Relaxed structures: LaYNb2O8

One point defect at a time was put into LaYNb2O8: O vacancy (site 2 of 4); Y-on-Nb antisite (site 1 of 2); La interstitial. The perfect cell has 24 atoms. Its lattice was held, and the atoms relaxed.

A neutral Y-on-Nb antisite (site 1 of 2) in LaYNb2O8 (C2), 24-atom cell, relaxed in PBEsol (VASP):
24
Lattice="0.2358 -5.5739 3.8756 0.2358 5.5739 3.8756 -7.1119 0 0.0106" pbc="T T T"
O -6.828 -0.384 1.765
O -0.281 2.264 1.756
Nb -1.76 1.167 1.928
O -3.534 -0.121 1.987
Y -5.269 1.43 1.973
O -3.103 2.457 2.14
O -1.732 -2.573 3.473
O -5.508 3.226 3.473
O -5.166 -5.239 3.714
O -1.492 0.39 3.658
La 0.236 -1.538 3.876
Y -3.32 -1.196 3.881
La -3.32 4.205 3.881
Nb 0.236 4.445 3.876
O -1.474 -5.239 4.047
O -5.148 0.39 4.104
O -4.908 -2.573 4.289
O -1.132 3.226 4.289
O -3.537 2.457 5.622
O -3.106 -0.121 5.775
Nb -4.88 1.167 5.833
Y -1.372 1.43 5.789
O 0.188 -0.384 5.997
O -6.36 2.264 6.006

A neutral La interstitial in LaYNb2O8 (C2), 24-atom cell, spin-polarized, relaxed in PBEsol (VASP):
25
Lattice="0.2358 -5.5739 3.8756 0.2358 5.5739 3.8756 -7.1119 0 0.0106" pbc="T T T"
O -0.297 2.332 1.799
La -5.216 -1.557 1.946
O -0.047 -0.278 1.869
Nb -1.66 0.994 1.94
Y -5.216 1.709 1.946
O -3.273 -0.278 2.012
O -3.023 2.332 2.082
O -6.546 -3.397 2.371
O -2.081 -2.399 3.347
O -5.412 3.307 3.455
La -3.016 4.035 3.632
O -1.595 0.395 3.818
Nb 0.17 4.514 3.835
O -5.112 -5.289 3.873
O -1.489 -5.178 3.939
Nb -3.254 -1.06 3.921
O -5.084 0.285 3.894
La -0.068 -1.539 4.124
O -4.784 -2.267 4.312
O -1.003 3.175 4.409
O -3.65 2.177 5.396
O -3.19 -0.228 5.72
Nb -4.98 0.827 5.821
Y -1.424 1.493 5.816
O 0.342 -0.228 5.912
